Relaxed structures: IrNiGe2

Films of IrNiGe2 with (010) faces were cut to different thicknesses. Each has the bulk's composition, and bare surfaces. Indices refer to the conventional cell of the ordered crystal (P21/m). The in-plane lattice was held at the bulk's, and all atoms relaxed.

IrNiGe2 (P21/m), relaxed in PW91 (SIESTA):
{"group": "P2_1/m", "cell": {"a": 5.363, "b": 3.666, "c": 6.206, "beta": 90.12}, "sites": [["Ge", "2e", 0.1877, 0.75, 0.5944], ["Ge", "2e", 0.3, 0.25, 0.0806], ["Ir", "2e", 0.5, 0.75, 0.2998], ["Ni", "2e", 0.0061, 0.75, 0.2068]]}

The (010) surface of IrNiGe2 (P21/m), 3.6 Å film, relaxed in PBEsol (GPAW):
8
Lattice="6.1005 0.0012 0 -0.0069 5.2649 0 0 0 14.8019" pbc="T T F"
Ge 6.098 1.364 5.889
Ge 3.046 4.152 6.49
Ni 4.857 0.002 7.404
Ir 1.424 2.632 7.402
Ir 4.67 2.634 7.4
Ni 1.236 5.264 7.398
Ge 3.048 1.114 8.312
Ge -0.004 3.902 8.913

The (010) surface of IrNiGe2 (P21/m), 3.6 Å film, relaxed in PW91 (SIESTA):
8
Lattice="6.2045 -0.0017 0 -0.0096 5.3636 0 0 0 14.8019" pbc="T T F"
Ge 6.2 1.394 5.863
Ge 3.096 4.224 6.463
Ni 4.934 0.001 7.406
Ir 1.455 2.68 7.402
Ir 4.74 2.682 7.4
Ni 1.26 5.361 7.396
Ge 3.099 1.138 8.339
Ge -0.005 3.968 8.939

The (010) surface of IrNiGe2 (P21/m), 5.4 Å film, relaxed in PBEsol (GPAW):
12
Lattice="6.1005 0.0012 0 -0.0069 5.2649 0 0 0 16.6037" pbc="T T F"
Ge 2.597 4.324 6.523
Ge 0.398 1.571 6.59
Ir 4.31 2.571 6.557
Ni 4.787 5.195 6.618
Ni 1.285 0.046 8.302
Ge 3.608 1.027 8.302
Ir 1.791 2.684 8.302
Ge 5.56 3.705 8.302
Ge 0.398 1.571 10.013
Ir 4.31 2.571 10.046
Ni 4.787 5.195 9.986
Ge 2.597 4.324 10.081

The (010) surface of IrNiGe2 (P21/m), 5.4 Å film, relaxed in PW91 (SIESTA):
12
Lattice="6.2045 -0.0017 0 -0.0096 5.3636 0 0 0 16.6037" pbc="T T F"
Ge 0.408 1.61 6.544
Ir 4.372 2.61 6.54
Ge 2.64 4.411 6.476
Ni 4.88 5.285 6.624
Ni 1.291 0.052 8.302
Ge 3.658 1.04 8.302
Ir 1.829 2.74 8.302
Ge 5.654 3.752 8.302
Ni 4.88 5.285 9.98
Ge 0.408 1.61 10.059
Ir 4.372 2.61 10.064
Ge 2.64 4.411 10.127

The (010) surface of IrNiGe2 (P21/m), 7.2 Å film, relaxed in PBEsol (GPAW):
16
Lattice="6.1005 0.0012 0 -0.0069 5.2649 0 0 0 18.4056" pbc="T T F"
Ge 2.651 4.355 6.43
Ge 0.362 1.581 6.52
Ir 4.281 2.554 6.658
Ni 4.813 5.182 6.734
Ni 1.293 0.046 8.133
Ir 1.803 2.666 8.146
Ge 3.616 1.002 8.411
Ge 5.578 3.696 8.384
Ge 0.516 1.57 10.022
Ge 2.477 4.264 9.994
Ir 4.291 2.6 10.26
Ni 4.801 5.22 10.273
Ni 1.28 0.085 11.672
Ir 1.813 2.713 11.748
Ge 5.732 3.685 11.886
Ge 3.443 0.912 11.976

The (010) surface of IrNiGe2 (P21/m), 7.2 Å film, relaxed in PW91 (SIESTA):
16
Lattice="6.2045 -0.0017 0 -0.0096 5.3636 0 0 0 18.4056" pbc="T T F"
Ge 2.694 4.446 6.357
Ge 0.368 1.631 6.453
Ir 4.353 2.611 6.635
Ni 4.899 5.284 6.719
Ni 1.313 0.048 8.101
Ir 1.831 2.717 8.121
Ge 3.678 1.025 8.404
Ge 5.669 3.769 8.378
Ge 0.526 1.592 10.028
Ge 2.517 4.336 10.002
Ir 4.364 2.645 10.284
Ni 4.882 5.314 10.305
Ni 1.296 0.078 11.687
Ir 1.842 2.751 11.77
Ge 3.501 0.916 12.049
Ge 5.827 3.731 11.952
